Relaxed structures: Zr2S3Se

One point defect at a time was put into Zr2S3Se: S vacancy (site 3 of 3); Se-on-S antisite (site 3 of 3). The perfect cell has 54 atoms. Its lattice was held, and the atoms relaxed.

A neutral S vacancy (site 3 of 3) in Zr2S3Se (P3m1), 54-atom cell, relaxed in PBE+D3(BJ):
{"group": "R3m", "cell": {"a": 10.985, "c": 34.811}, "sites": [["S", "3a", 0, 0, 0.097], ["S", "3a", 0, 0, 0.2664], ["S", "3a", 0, 0, 0.4295], ["S", "3a", 0, 0, 0.763], ["S", "3a", 0, 0, 0.9355], ["S", "9b", 0.2217, 0.1108, 0.6797], ["S", "9b", 0.2217, 0.4435, 0.0131], ["S", "9b", 0.2218, 0.1109, 0.0135], ["S", "18c", 0.0007, 0.3334, 0.4299], ["S", "18c", 0.0022, 0.3273, 0.5995], ["Se", "9b", 0.2105, 0.1052, 0.8432], ["Se", "9b", 0.2183, 0.1091, 0.5116], ["Se", "9b", 0.2209, 0.4418, 0.845], ["Zr", "9b", 0.088, 0.544, 0.2201], ["Zr", "9b", 0.1098, 0.5549, 0.5616], ["Zr", "9b", 0.1105, 0.2211, 0.2252], ["Zr", "9b", 0.1106, 0.5553, 0.3881], ["Zr", "9b", 0.111, 0.222, 0.0552], ["Zr", "9b", 0.111, 0.2221, 0.3879]]}

A neutral Se-on-S antisite (site 3 of 3) in Zr2S3Se (P3m1), 54-atom cell, relaxed in PBE+D3(BJ):
{"group": "R3m", "cell": {"a": 10.985, "c": 34.811}, "sites": [["S", "3a", 0, 0, 0.0963], ["S", "3a", 0, 0, 0.2658], ["S", "3a", 0, 0, 0.4299], ["S", "3a", 0, 0, 0.7633], ["S", "3a", 0, 0, 0.9324], ["S", "9b", 0.2219, 0.4439, 0.6799], ["S", "9b", 0.222, 0.111, 0.3466], ["S", "9b", 0.2222, 0.1111, 0.6803], ["S", "18c", 0, 0.3336, 0.599], ["S", "18c", 0, 0.3339, 0.7632], ["Se", "3a", 0, 0, 0.6037], ["Se", "9b", 0.221, 0.1105, 0.844], ["Se", "9b", 0.222, 0.111, 0.1775], ["Se", "9b", 0.2221, 0.111, 0.5108], ["Zr", "9b", 0.109, 0.5545, 0.2244], ["Zr", "9b", 0.1109, 0.5554, 0.5584], ["Zr", "9b", 0.1109, 0.5554, 0.3885], ["Zr", "9b", 0.111, 0.2221, 0.3882], ["Zr", "9b", 0.111, 0.2221, 0.2251], ["Zr", "9b", 0.1111, 0.2221, 0.0547]]}
